Relaxed structures: Fe3PtNi2

Films of Fe3PtNi2 with (100) faces were cut to different thicknesses. Each has the bulk's composition, and bare surfaces. Indices refer to the conventional cell of the ordered crystal (Cmmm). On the tetragonal axes of the simpler crystal in which Ni and Pt aren't told apart, (100) is of the type {110}. The in-plane lattice was held at the bulk's, and all atoms relaxed.

Fe3PtNi2 (Cmmm), spin-polarized, relaxed in PBEsol (VASP):
{"group": "Cmmm", "cell": {"a": 3.605, "b": 10.702, "c": 3.633}, "sites": [["Fe", "2a", 0, 0, 0], ["Fe", "4i", 0, 0.328, 0], ["Ni", "4j", 0, 0.1709, 0.5], ["Pt", "2c", 0, 0.5, 0.5]]}

The (100) surface of Fe3PtNi2 (Cmmm), 3.6 Å film, spin-polarized, relaxed in PBEsol (VASP):
12
Lattice="3.6333 0 0 0 10.7025 0 0 0 14.8028" pbc="T T F"
Pt 1.817 0 6.334
Fe 0 1.918 6.494
Fe 0 8.784 6.494
Ni 1.817 3.613 6.68
Fe 0 5.351 6.693
Ni 1.817 7.089 6.68
Fe 0 0 8.11
Ni 1.817 1.738 8.123
Ni 1.817 8.964 8.123
Fe 0 3.433 8.309
Fe 0 7.269 8.309
Pt 1.817 5.351 8.469

The (100) surface of Fe3PtNi2 (Cmmm), 5.4 Å film, spin-polarized, relaxed in PBEsol (VASP):
18
Lattice="3.6333 0 0 0 10.7025 0 0 0 16.6055" pbc="T T F"
Pt 1.817 0 6.467
Fe 0 5.351 6.504
Fe 0 1.857 6.576
Ni 1.817 3.506 6.6
Ni 1.817 7.196 6.6
Fe 0 8.845 6.576
Fe 0 0 8.303
Ni 1.817 1.784 8.303
Fe 0 3.521 8.303
Pt 1.817 5.351 8.303
Fe 0 7.181 8.303
Ni 1.817 8.919 8.303
Fe 0 1.857 10.029
Ni 1.817 3.506 10.005
Ni 1.817 7.196 10.005
Fe 0 8.845 10.029
Pt 1.817 0 10.138
Fe 0 5.351 10.101

The (100) surface of Fe3PtNi2 (Cmmm), 7.2 Å film, spin-polarized, relaxed in PBEsol (VASP):
24
Lattice="3.6333 0 0 0 10.7025 0 0 0 18.4083" pbc="T T F"
Pt 1.817 0 6.484
Fe 0 5.351 6.497
Fe 0 1.865 6.573
Ni 1.817 3.51 6.597
Ni 1.817 7.192 6.597
Fe 0 8.838 6.573
Fe 0 0 8.273
Ni 1.817 1.812 8.311
Fe 0 3.52 8.306
Pt 1.817 5.351 8.285
Fe 0 7.182 8.306
Ni 1.817 8.89 8.311
Pt 1.817 0 10.123
Fe 0 1.831 10.103
Ni 1.817 3.539 10.098
Fe 0 5.351 10.135
Ni 1.817 7.163 10.098
Fe 0 8.871 10.103
Ni 1.817 1.841 11.812
Fe 0 3.487 11.835
Fe 0 7.216 11.835
Ni 1.817 8.861 11.812
Fe 0 0 11.912
Pt 1.817 5.351 11.924
